Relaxed structures: Ti2CrIr2NiGa2

In Ti2CrIr2NiGa2, every Ga atom was replaced by Al or In. Each began in the structure of Ti2CrIr2NiGa2, and the atoms and the lattice relaxed within its symmetry.

Ti2CrIr2NiGa2 (P-4m2), spin-polarized, relaxed in LDA (our DFT code):
{"group": "P-4m2", "cell": {"a": 4.193, "c": 5.949}, "sites": [["Cr", "1a", 0, 0, 0], ["Ga", "2g", 0, 0.5, 0.7482], ["Ir", "1b", 0.5, 0.5, 0], ["Ir", "1d", 0, 0, 0.5], ["Ni", "1c", 0.5, 0.5, 0.5], ["Ti", "2g", 0, 0.5, 0.2468]]}

Ti2CrIr2NiGa2 (P-4m2), spin-polarized, relaxed in BEEF-vdW (VASP):
{"group": "P-4m2", "cell": {"a": 4.302, "c": 6.066}, "sites": [["Cr", "1a", 0, 0, 0], ["Ga", "2g", 0, 0.5, 0.7476], ["Ir", "1b", 0.5, 0.5, 0], ["Ir", "1d", 0, 0, 0.5], ["Ni", "1c", 0.5, 0.5, 0.5], ["Ti", "2g", 0, 0.5, 0.249]]}

Ti2CrIr2NiGa2 (P-4m2), spin-polarized, relaxed in r2SCAN (our DFT code) (doubtful):
{"group": "P-4m2", "cell": {"a": 4.28, "c": 6.016}, "sites": [["Cr", "1a", 0, 0, 0], ["Ga", "2g", 0, 0.5, 0.744], ["Ir", "1b", 0.5, 0.5, 0], ["Ir", "1d", 0, 0, 0.5], ["Ni", "1c", 0.5, 0.5, 0.5], ["Ti", "2g", 0, 0.5, 0.2541]]}

Ti2CrIr2NiAl2 (P-4m2), spin-polarized, relaxed in LDA (our DFT code):
{"group": "P-4m2", "cell": {"a": 4.193, "c": 5.949}, "sites": [["Al", "2g", 0, 0.5, 0.7466], ["Cr", "1a", 0, 0, 0], ["Ir", "1b", 0.5, 0.5, 0], ["Ir", "1d", 0, 0, 0.5], ["Ni", "1c", 0.5, 0.5, 0.5], ["Ti", "2g", 0, 0.5, 0.2447]]}

Ti2CrIr2NiAl2 (P-4m2), spin-polarized, relaxed in BEEF-vdW (VASP):
{"group": "P-4m2", "cell": {"a": 4.287, "c": 6.06}, "sites": [["Al", "2g", 0, 0.5, 0.7463], ["Cr", "1a", 0, 0, 0], ["Ir", "1b", 0.5, 0.5, 0], ["Ir", "1d", 0, 0, 0.5], ["Ni", "1c", 0.5, 0.5, 0.5], ["Ti", "2g", 0, 0.5, 0.2469]]}

Ti2CrIr2NiAl2 (P-4m2), spin-polarized, relaxed in r2SCAN (our DFT code) (doubtful):
{"group": "P-4m2", "cell": {"a": 4.267, "c": 6.035}, "sites": [["Al", "2g", 0, 0.5, 0.7434], ["Cr", "1a", 0, 0, 0], ["Ir", "1b", 0.5, 0.5, 0], ["Ir", "1d", 0, 0, 0.5], ["Ni", "1c", 0.5, 0.5, 0.5], ["Ti", "2g", 0, 0.5, 0.2512]]}

Ti2CrIr2NiIn2 (P-4m2), spin-polarized, relaxed in LDA (our DFT code):
{"group": "P-4m2", "cell": {"a": 4.348, "c": 6.143}, "sites": [["Cr", "1a", 0, 0, 0], ["In", "2g", 0, 0.5, 0.7447], ["Ir", "1b", 0.5, 0.5, 0], ["Ir", "1d", 0, 0, 0.5], ["Ni", "1c", 0.5, 0.5, 0.5], ["Ti", "2g", 0, 0.5, 0.2458]]}

Ti2CrIr2NiIn2 (P-4m2), spin-polarized, relaxed in BEEF-vdW (VASP):
{"group": "P-4m2", "cell": {"a": 4.47, "c": 6.284}, "sites": [["Cr", "1a", 0, 0, 0], ["In", "2g", 0, 0.5, 0.7439], ["Ir", "1b", 0.5, 0.5, 0], ["Ir", "1d", 0, 0, 0.5], ["Ni", "1c", 0.5, 0.5, 0.5], ["Ti", "2g", 0, 0.5, 0.2493]]}

Ti2CrIr2NiIn2 (P-4m2), spin-polarized, relaxed in r2SCAN (our DFT code) (doubtful):
{"group": "P-4m2", "cell": {"a": 4.5, "c": 6.136}, "sites": [["Cr", "1a", 0, 0, 0], ["In", "2g", 0, 0.5, 0.7423], ["Ir", "1b", 0.5, 0.5, 0], ["Ir", "1d", 0, 0, 0.5], ["Ni", "1c", 0.5, 0.5, 0.5], ["Ti", "2g", 0, 0.5, 0.2565]]}

Ti2CrIr2NiAl2 (P-4m2), held on the lattice of Ti2CrIr2NiGa2, spin-polarized, relaxed in PBEsol (VASP):
{"group": "P-4m2", "cell": {"a": 4.237, "c": 5.992}, "sites": [["Al", "2g", 0, 0.5, 0.7461], ["Cr", "1a", 0, 0, 0], ["Ir", "1b", 0.5, 0.5, 0], ["Ir", "1d", 0, 0, 0.5], ["Ni", "1c", 0.5, 0.5, 0.5], ["Ti", "2g", 0, 0.5, 0.2462]]}

Ti2CrIr2NiAl2 (P-4m2), held on the lattice of Ti2CrIr2NiGa2, spin-polarized, relaxed in LDA (our DFT code):
{"group": "P-4m2", "cell": {"a": 4.193, "c": 5.949}, "sites": [["Al", "2g", 0, 0.5, 0.7466], ["Cr", "1a", 0, 0, 0], ["Ir", "1b", 0.5, 0.5, 0], ["Ir", "1d", 0, 0, 0.5], ["Ni", "1c", 0.5, 0.5, 0.5], ["Ti", "2g", 0, 0.5, 0.2447]]}

Ti2CrIr2NiAl2 (P-4m2), held on the lattice of Ti2CrIr2NiGa2, spin-polarized, relaxed in BEEF-vdW (VASP):
{"group": "P-4m2", "cell": {"a": 4.302, "c": 6.066}, "sites": [["Al", "2g", 0, 0.5, 0.7462], ["Cr", "1a", 0, 0, 0], ["Ir", "1b", 0.5, 0.5, 0], ["Ir", "1d", 0, 0, 0.5], ["Ni", "1c", 0.5, 0.5, 0.5], ["Ti", "2g", 0, 0.5, 0.2471]]}

Ti2CrIr2NiAl2 (P-4m2), held on the lattice of Ti2CrIr2NiGa2, spin-polarized, relaxed in r2SCAN (our DFT code) (doubtful):
{"group": "P-4m2", "cell": {"a": 4.28, "c": 6.016}, "sites": [["Al", "2g", 0, 0.5, 0.7433], ["Cr", "1a", 0, 0, 0], ["Ir", "1b", 0.5, 0.5, 0], ["Ir", "1d", 0, 0, 0.5], ["Ni", "1c", 0.5, 0.5, 0.5], ["Ti", "2g", 0, 0.5, 0.2514]]}
